Crystal record: MgNiIn (Pnma)

The starting structure is a calculated one from the Open Quantum Materials Database.

Method
We optimised the atoms and lattice with plane-wave r2SCAN in our DFT code, keeping the symmetry. We then ran the hybrid HSE06 (our DFT code) on the result. For comparison we relaxed it with PBEsol (our DFT code).

Computing times, on virtual CPUs of a shared AMD EPYC server
Method | k-points | One run
r2SCAN (our DFT code) | 4×7×5 | 69 s on 1 CPU
r2SCAN (VASP) | 4×7×5 | not given
PBEsol (our DFT code) | 4×7×5 | 43 s on 1 CPU
rMS-RPBEl (VASP) | 4×7×5 | not given
r2SCAN (our DFT code, second run) | 4×7×5 | 48 s on 1 CPU
HSE06 (our DFT code) | 4×7×5 | 1.7 min on 8 CPUs
HSE03 (our DFT code) | 4×7×5 | 49 s on 8 CPUs
One run is the wall time to compute the 12-atom cell from scratch, at fixed geometry with those k-points, plus any analysis of its bands, orbitals and charges, which differs between methods.

The properties listed below are for a state with no moment on Ni. HSE06 tends to make a metal's bands too wide and its moments too large, so a GGA is often nearer to measurement. The density of states is a broadened average over interpolated bands, and can be 20% or more from the value at the Fermi level itself.

Properties
Formation energy (eV/atom): r2SCAN gives −0.187, PBEsol gives −0.180
Volume per atom (Å³): r2SCAN gives 18.79, PBEsol gives 18.43
Bulk modulus (GPa): PBEsol gives 72
Density of states within 0.4 eV of E_F (states/eV per atom): r2SCAN gives 0.46, HSE06 gives 0.37, PBEsol gives 0.48
Shear modulus (GPa): PBEsol gives 32
Debye temperature from elasticity (K): PBEsol gives 291

It has no band gap in r2SCAN. It has none in HSE06 or HSE03 either.

Stability
At 0 K, PBEsol finds no imaginary vibration at the zone centre.

Structure
The crystal is orthorhombic (Pnma). Its primitive cell in POSCAR format:
MgNiIn
1.0
8.4721 0 0
0 4.3256 0
0 0 6.1532
Mg Ni In
4 4 4
Direct
0.1192 0.25 0.2269
0.8808 0.75 0.7731
0.3808 0.75 0.7269
0.6192 0.25 0.2731
0.3929 0.25 0.986
0.6071 0.75 0.014
0.1071 0.75 0.486
0.8929 0.25 0.514
0.1521 0.25 0.7252
0.8479 0.75 0.2748
0.3479 0.75 0.2252
0.6521 0.25 0.7748